Monoclinic CdHgCu2Se2S2 from first principles

This crystal was built from CdHgZn2S4 (Pm; itself made from ZnS by substitution) by replacing 50% of the S by Se in an ordered pattern, then replacing Zn by Cu.

How was it computed?
Structure relaxed by PBEsol in a DFT program. Relaxed separately: the machine-learned potential PET-OMat-S.

Computing times, on virtual CPUs of a shared Intel Xeon (Granite Rapids) server
Method | k-points | One run
PBEsol | 6×9×5 | 2 min on 2 CPUs
HSE06 | 3×5×3 | 90 s on 6 CPUs
PET-OMat-S | n/a | under 1 s on 1 CPU
One run is the wall time to compute the 8-atom cell from scratch, at fixed geometry with those k-points, plus any analysis of its bands, orbitals and charges, which differs between methods.

The density of states is a broadened average over interpolated bands, and can be 20% or more from the value at the Fermi level itself. The formation energy's elemental references include the S8 molecule.

Where are the atoms?
The crystal is monoclinic (Pm). Its primitive cell in POSCAR format:
CdHgCu2Se2S2
1.0
2.3188 0 -6.3984
0 -3.8666 0
-7.0594 0 -0.0358
S Se Cu Cd Hg
2 2 2 1 1
Direct
0.6138 0 0.8408
0.1348 0 0.4019
0.6326 0.5 0.3977
0.1106 0.5 0.8352
0.0065 0.5 0.4803
0.4882 0 0.504
0.5119 0.5 0.0087
0.0016 0 0.0314

What does the calculation predict?
Method | Formation energy (eV/atom) | Volume per atom (Å³) | Bulk modulus (GPa) | Density of states at E_F (states/eV per atom)
PBEsol | −0.220 | 21.87 | n/a | 0.56
PET-OMat-S | −0.206 | 23.19 | 57 | n/a

It has no band gap in PBEsol, and the states at the Fermi level are mainly Se p and Cu d.

What is known of its stability?
At 0 K, PET-OMat-S finds no imaginary vibration in a supercell of 32 atoms.